Relaxed structures: AgCuCdGeSe4

In AgCuCdGeSe4, one Cd atom in 4 was replaced by Ga, Au or Tl. All runs used one cell of 32 atoms, in which the atoms and the lattice relaxed.

Ga substituting for Cd in AgCuCdGeSe4 (I-4), 1 in 4, relaxed in r2SCAN:
{"group": "I-4", "cell": {"a": 8.3, "c": 22.792}, "sites": [["Ag", "8g", 0.2455, 0.2467, 0.8751], ["Cd", "2b", 0, 0, 0.5], ["Cd", "2c", 0, 0.5, 0.25], ["Cd", "2d", 0, 0.5, 0.75], ["Cu", "8g", 0.2436, 0.2438, 0.1239], ["Ga", "2a", 0, 0, 0], ["Ge", "4e", 0, 0, 0.2532], ["Ge", "4f", 0, 0.5, 0.0016], ["Se", "8g", 0.0149, 0.7498, 0.9404], ["Se", "8g", 0.0158, 0.2275, 0.1885], ["Se", "8g", 0.0161, 0.7309, 0.4348], ["Se", "8g", 0.0175, 0.2333, 0.6838]]}

Ga substituting for Cd in AgCuCdGeSe4 (I-4), 1 in 4, relaxed in PBEsol:
{"group": "I-4", "cell": {"a": 8.256, "c": 22.5}, "sites": [["Ag", "8g", 0.2462, 0.2467, 0.8754], ["Cd", "2b", 0, 0, 0.5], ["Cd", "2c", 0, 0.5, 0.25], ["Cd", "2d", 0, 0.5, 0.75], ["Cu", "8g", 0.2441, 0.2443, 0.1241], ["Ga", "2a", 0, 0, 0], ["Ge", "4e", 0, 0, 0.2531], ["Ge", "4f", 0, 0.5, 0.0016], ["Se", "8g", 0.014, 0.7497, 0.939], ["Se", "8g", 0.0147, 0.2298, 0.1872], ["Se", "8g", 0.0155, 0.7331, 0.4338], ["Se", "8g", 0.0163, 0.2359, 0.6827]]}

Au substituting for Cd in AgCuCdGeSe4 (I-4), 1 in 4, relaxed in r2SCAN:
{"group": "I-4", "cell": {"a": 8.311, "c": 22.668}, "sites": [["Ag", "8g", 0.2455, 0.2494, 0.8767], ["Au", "2a", 0, 0, 0], ["Cd", "2b", 0, 0, 0.5], ["Cd", "2c", 0, 0.5, 0.25], ["Cd", "2d", 0, 0.5, 0.75], ["Cu", "8g", 0.2458, 0.749, 0.8761], ["Ge", "4e", 0, 0, 0.2502], ["Ge", "4f", 0, 0.5, 0.5008], ["Se", "8g", 0.0153, 0.23, 0.6855], ["Se", "8g", 0.0163, 0.7289, 0.4361], ["Se", "8g", 0.0165, 0.2291, 0.186], ["Se", "8g", 0.0169, 0.7349, 0.9388]]}

Au substituting for Cd in AgCuCdGeSe4 (I-4), 1 in 4, relaxed in PBEsol:
{"group": "I-4", "cell": {"a": 8.237, "c": 22.537}, "sites": [["Ag", "8g", 0.2465, 0.2501, 0.8763], ["Au", "2a", 0, 0, 0], ["Cd", "2b", 0, 0, 0.5], ["Cd", "2c", 0, 0.5, 0.25], ["Cd", "2d", 0, 0.5, 0.75], ["Cu", "8g", 0.2461, 0.7498, 0.8761], ["Ge", "4e", 0, 0, 0.2502], ["Ge", "4f", 0, 0.5, 0.5011], ["Se", "8g", 0.0151, 0.2325, 0.6844], ["Se", "8g", 0.0152, 0.2318, 0.1849], ["Se", "8g", 0.0154, 0.7389, 0.9376], ["Se", "8g", 0.0155, 0.731, 0.4353]]}

Tl substituting for Cd in AgCuCdGeSe4 (I-4), 1 in 4, relaxed in r2SCAN:
{"group": "I-4", "cell": {"a": 8.445, "c": 22.454}, "sites": [["Ag", "8g", 0.2437, 0.2498, 0.3748], ["Cd", "2b", 0, 0, 0.5], ["Cd", "2c", 0, 0.5, 0.25], ["Cd", "2d", 0, 0.5, 0.75], ["Cu", "8g", 0.2468, 0.7512, 0.3739], ["Ge", "4e", 0, 0, 0.2487], ["Ge", "4f", 0, 0.5, 0.5022], ["Se", "8g", 0.0156, 0.2268, 0.6872], ["Se", "8g", 0.0158, 0.2301, 0.1855], ["Se", "8g", 0.0158, 0.7162, 0.9304], ["Se", "8g", 0.0179, 0.7276, 0.4376], ["Tl", "2a", 0, 0, 0]]}

Tl substituting for Cd in AgCuCdGeSe4 (I-4), 1 in 4, relaxed in PBEsol:
{"group": "I-4", "cell": {"a": 8.376, "c": 22.276}, "sites": [["Ag", "8g", 0.2449, 0.2503, 0.3744], ["Cd", "2b", 0, 0, 0.5], ["Cd", "2c", 0, 0.5, 0.25], ["Cd", "2d", 0, 0.5, 0.75], ["Cu", "8g", 0.247, 0.7511, 0.3741], ["Ge", "4e", 0, 0, 0.249], ["Ge", "4f", 0, 0.5, 0.5013], ["Se", "8g", 0.0146, 0.2296, 0.6859], ["Se", "8g", 0.0146, 0.7188, 0.93], ["Se", "8g", 0.0153, 0.2323, 0.1846], ["Se", "8g", 0.0163, 0.7307, 0.4361], ["Tl", "2a", 0, 0, 0]]}
